Computed properties of BaAuZn2 (R-3m)

BaAuZn2 was built from BaCuZn2 (R-3m) by replacing Cu by Au.

How was it computed?
Our DFT code relaxed the cell in r2SCAN, with our DFT code's soft PAW datasets, plane waves to 500 eV, Gaussian smearing of 0.1 eV. A copy was also relaxed with PBEsol (our DFT code).

Computing times, on virtual CPUs of a shared AMD EPYC server
Method | k-points | One run
r2SCAN (our DFT code) | 10×10×10 | 60 s on 1 CPU
PBEsol (our DFT code) | 10×10×10 | 30 s on 1 CPU
SCAN (VASP) | 10×10×10 | not given
OFR2 (VASP) | 10×10×10 | not given
HSE06 (our DFT code) | 8×8×8 | 68 s on 6 CPUs
HISS+SOC (our DFT code) | 8×8×8 | 2.1 min on 16 CPUs
One run is the wall time to compute the 4-atom cell from scratch, at fixed geometry with those k-points, plus any analysis of its bands, orbitals and charges, which differs between methods.

The plasma energy is the unscreened one, from the bands' slopes on the Fermi surface, which was sampled on a fine grid of its own, and not on the k-mesh. It is not the plasmon's energy, which is shifted by transitions between bands. Among metals that have been measured, Drude fits to optical data mostly come within 10% of such values for simple and noble metals. They are up to about 40% lower for transition metals and their compounds, and lower still for strongly correlated ones. The mean over directions is a root mean square, and can be far from the value in any one direction: here the values in the basal plane and along c differ by a factor of up to 2.1. Spin-orbit coupling can matter with Au: in tests on metals with 5d elements, it lowered the plasma energy by 5% typically and 17% at most. The resistivity is only the part that phonons cause in a perfect, ordered crystal, by the Boltzmann equation with harmonic phonons and no thermal expansion. In tests, half of 74 compounds measured 1.1 to 2 times r2SCAN's value, or 1.2 to 2.1 times PBEsol's, in part from their defects. A quarter measured more, carbides often several times as much, and a few about a third less than was computed. Spin-orbit coupling is left out, and can matter with Au: in tests with Ta, W, Re, Ir and Pt, leaving it out put the resistivity 4 to 36% low. With a mean free path under about 3 nm a real metal's resistivity begins to saturate. That is left out, and may be why PBEsol puts titanium's and vanadium's about 25% high. Vanadium's is 60% high in r2SCAN, which makes its coupling too strong. The mean over directions is the inverse of the mean conductivity, and is near a polycrystal's value.

What does the calculation predict?
Formation energy (eV/atom): r2SCAN gives −0.418, PBEsol gives −0.366
Volume per atom (Å³): r2SCAN gives 25.05, PBEsol gives 24.16
Resistivity from phonons at 300 K (mean over directions), in μΩ cm: PBEsol gives 62.8
Drude plasma energy (mean over directions), in eV: r2SCAN gives 5.08, PBEsol gives 5.03

It has no band gap in r2SCAN. It has none in HSE06 or HISS+SOC either.

What is known of its stability?
At 0 K, r2SCAN finds an imaginary vibration in a supercell of 500 atoms, which may only come from too few k-points, though PBEsol finds no imaginary vibration in a supercell of 256 atoms.

Where are the atoms?
data_BaAuZn2
_symmetry_space_group_name_H-M 'R-3m'
_symmetry_Int_Tables_number 166
_cell_length_a 4.484
_cell_length_b 4.484
_cell_length_c 17.265
_cell_angle_alpha 90
_cell_angle_beta 90
_cell_angle_gamma 120
loop_
_atom_site_label
_atom_site_fract_x
_atom_site_fract_y
_atom_site_fract_z
Au1 0 0 0.5
Zn1 0 0 0.1937
Ba1 0 0 0